Relaxed structures: NbVO5

Films of NbVO5 with (010) faces were cut to different thicknesses. Each has the bulk's composition, and bare surfaces. Indices refer to the conventional cell of the ordered crystal (Cm). The in-plane lattice was held at the bulk's, and all atoms relaxed.

The (010) surface of NbVO5 (Cm), 3.7 Å film, relaxed in PBEsol (VASP):
14
Lattice="3.9801 0 0 -0.1755 12.2991 0 0 0 14.8504" pbc="T T F"
O 3.706 9.863 6.072
O 1.896 7.881 6.203
O 0.073 2.619 6.554
Nb 0.127 7.933 6.665
O 1.989 4.34 6.903
O -0.047 6.079 7.003
V 3.583 4.331 7.204
V 3.495 10.48 7.647
O -0.134 12.228 7.848
O 1.901 10.49 7.947
Nb 0.215 1.784 8.185
O -0.015 8.769 8.297
O 1.983 1.731 8.648
O 3.794 3.714 8.779

The (010) surface of NbVO5 (Cm), 5.6 Å film, relaxed in r2SCAN (VASP):
21
Lattice="4.0131 0.0012 0 -0.1734 12.308 0 0 0 16.7009" pbc="T T F"
O -0.078 6.009 5.855
O 1.998 7.924 6.059
O 1.892 4.415 6.37
Nb 0.281 7.775 6.527
O 3.923 2.712 6.565
V 3.479 4.433 6.613
O -0.119 9.65 6.907
O 0.021 0.066 8.35
Nb 0.165 1.932 8.35
O 1.959 2.051 8.35
O 3.694 4.68 8.35
O 0.371 7.301 8.35
O 1.906 10.622 8.35
V 3.515 10.603 8.35
O -0.119 9.65 9.794
O 3.923 2.712 10.136
V 3.479 4.433 10.088
Nb 0.281 7.775 10.174
O 1.892 4.415 10.33
O 1.998 7.924 10.642
O -0.078 6.009 10.846

The (010) surface of NbVO5 (Cm), 5.6 Å film, relaxed in PBEsol (VASP):
21
Lattice="3.9801 0 0 -0.1755 12.2991 0 0 0 16.7009" pbc="T T F"
O -0.074 6.002 5.862
O 1.985 7.918 6.076
O 1.875 4.401 6.363
O 3.894 2.695 6.544
Nb 0.252 7.767 6.532
V 3.464 4.414 6.609
O -0.115 9.646 6.915
O 0.026 0.092 8.35
Nb 0.14 1.953 8.35
O 1.949 2.088 8.35
O 3.671 4.628 8.35
O 0.33 7.289 8.35
O 1.889 10.643 8.35
V 3.5 10.61 8.35
O -0.115 9.646 9.786
V 3.464 4.414 10.092
O 3.894 2.695 10.156
Nb 0.252 7.767 10.168
O 1.875 4.401 10.338
O 1.985 7.918 10.625
O -0.074 6.002 10.839

The (010) surface of NbVO5 (Cm), 7.4 Å film, relaxed in PBEsol (VASP):
28
Lattice="3.9801 0 0 -0.1755 12.2991 0 0 0 18.5513" pbc="T T F"
O 3.894 5.87 6.112
O 1.921 7.796 6.249
O 3.86 2.95 6.579
Nb 0.143 7.71 6.635
O 3.819 9.664 6.591
V 3.526 4.526 7.199
O 1.925 4.69 7.351
O 0.033 0.1 7.549
V 3.474 10.708 7.916
O 1.865 10.719 8.007
Nb 0.254 1.853 8.186
O 2.038 1.915 8.273
O 0 7.5 8.436
O -0.032 3.943 8.934
O -0.12 10.092 9.617
O 0.088 1.35 10.115
O 1.951 8.064 10.278
Nb 0.166 8.003 10.366
O 1.953 4.57 10.544
V 3.562 4.558 10.635
O -0.055 6.25 11.002
O 1.838 10.84 11.201
V 3.438 10.676 11.352
Nb 0.23 1.56 11.917
O 3.906 3.515 11.961
O 3.772 9.099 11.972
O 2.009 1.647 12.302
O 3.806 12.02 12.44

The (010) surface of NbVO5 (Cm), 9.3 Å film, relaxed in r2SCAN (VASP):
35
Lattice="4.0131 0.0012 0 -0.1734 12.308 0 0 0 20.4017" pbc="T T F"
O -0.076 6.03 5.971
O 1.905 8.05 6.007
O 3.954 2.661 6.375
O 1.946 4.425 6.499
Nb 0.155 7.878 6.474
V 3.547 4.384 6.638
O 3.829 9.838 6.95
Nb 0.198 1.966 8.206
O 1.973 1.963 8.239
O 3.99 0.058 8.274
O 0.181 7.589 8.262
O 3.869 4.124 8.36
V 3.511 10.65 8.442
O 1.902 10.574 8.571
O 3.946 2.404 10.201
O 1.884 4.308 10.201
V 3.482 4.335 10.201
O 3.915 5.982 10.201
Nb 0.358 7.855 10.201
O 2.125 7.943 10.201
O -0.078 9.898 10.201
O 1.902 10.574 11.831
O 3.869 4.124 12.042
V 3.511 10.65 11.96
O 3.99 0.058 12.128
O 0.181 7.589 12.139
Nb 0.198 1.966 12.196
O 1.973 1.963 12.163
O 3.829 9.838 13.452
V 3.547 4.384 13.764
O 1.946 4.425 13.903
Nb 0.155 7.878 13.928
O 3.954 2.661 14.027
O -0.076 6.03 14.431
O 1.905 8.05 14.395

The (010) surface of NbVO5 (Cm), 9.3 Å film, relaxed in PBEsol (VASP):
35
Lattice="3.9801 0 0 -0.1755 12.2991 0 0 0 20.4017" pbc="T T F"
O -0.072 6.029 5.982
O 1.902 8.044 6.017
O 3.924 2.649 6.382
O 1.927 4.411 6.484
Nb 0.139 7.872 6.482
V 3.53 4.374 6.64
O 3.802 9.827 6.947
Nb 0.175 1.967 8.21
O 1.963 1.963 8.248
O 3.96 0.058 8.258
O 0.168 7.58 8.271
O 3.83 4.121 8.36
V 3.496 10.642 8.438
O 1.885 10.568 8.567
O 3.911 2.397 10.201
O 1.855 4.3 10.201
V 3.455 4.331 10.201
O 3.867 5.98 10.201
Nb 0.325 7.864 10.201
O 2.105 7.954 10.201
O -0.073 9.9 10.201
O 1.885 10.568 11.835
O 3.83 4.121 12.042
V 3.496 10.642 11.964
O 3.96 0.058 12.144
O 0.168 7.58 12.131
Nb 0.175 1.967 12.191
O 1.963 1.963 12.153
O 3.802 9.827 13.455
V 3.53 4.374 13.762
O 1.927 4.411 13.918
Nb 0.139 7.872 13.919
O 3.924 2.649 14.02
O -0.072 6.029 14.42
O 1.902 8.044 14.385
